Relaxed structures: Mg4SnGeSi2N8

In Mg4SnGeSi2N8, every Ge atom was replaced by Zr or Hf. Each began in the structure of Mg4SnGeSi2N8, and the atoms and the lattice relaxed within its symmetry.

Mg4ZrSnSi2N8 (P1), held on the lattice of Mg4SnGeSi2N8, relaxed in PBE (VASP):
16
Lattice="0.001 5.5439 0 5.1649 0 0 -0.0095 -0.0273 -6.666" pbc="T T T"
Mg 0.046 3.134 -5.759
N 0.535 5.132 -5.811
Zr 2.6 5.073 -5.757
N 3.091 3.063 -5.622
Mg 0.028 0.525 -4.087
N 3.118 0.66 -4.134
Si 2.627 2.319 -4.094
N 0.853 2.43 -3.922
N 3.437 3.103 -2.732
Si 0.033 3.192 -2.563
Mg 2.621 5.001 -2.577
N 0.561 4.851 -2.536
N 0.522 2.447 -1.032
Sn 0.01 0.447 -0.931
N 3.114 0.382 -0.865
Mg 2.643 2.372 -0.905
